Computed properties of Mo6PtAl (P-4m2)

The starting structure is that of Mo3Al (Pm-3n), with 1/2 of the Al replaced by Pt in one ordered arrangement.

Structure relaxed by PBEsol in the program VASP. Relaxed separately: the machine-learned potential SevenNet-0.

Computing times, on virtual CPUs of a shared server
Method | k-points | One run
PBEsol (VASP) | 7×7×4 | 3.3 min on 6 CPUs
LAK (VASP) | 7×7×4 | 4.9 min on 8 CPUs
SevenNet-0 | n/a | under 1 s on 1 CPU
One run is the wall time to compute the 16-atom cell from scratch, at fixed geometry with those k-points, plus any analysis of its bands, orbitals and charges, which differs between methods.

The density of states is a broadened average over interpolated bands, and can be 20% or more from the value at the Fermi level itself. The k-mesh alone can make changes of about 3% in the density of states, so its trend here is hardly resolved.

Property | Method and value
Formation energy (eV/atom) | PBEsol gives −0.178, SevenNet-0 gives −0.262
Volume per atom (Å³) | PBEsol gives 15.10, SevenNet-0 gives 15.60
Bulk modulus (GPa) | SevenNet-0 gives 251
Density of states within 0.4 eV of E_F (states/eV per atom) | PBEsol gives 0.74

It has no band gap in PBEsol, and the states at the Fermi level are mainly Mo d.

At 0 K, SevenNet-0 finds no imaginary vibration in a supercell of 64 atoms.

The crystal is tetragonal, P-4m2 (No. 115), with a = 4.938 Å, c = 9.907 Å. Its sites are Al 2g (1/2, 0, 0.123); Mo 4j (0, 0.247, 0.125), 2f (1/2, 1/2, 0.248), 1b (1/2, 1/2, 0), 4j (0.252, 0, 0.373), 1c (1/2, 1/2, 1/2); Pt 2g (0, 1/2, 0.375).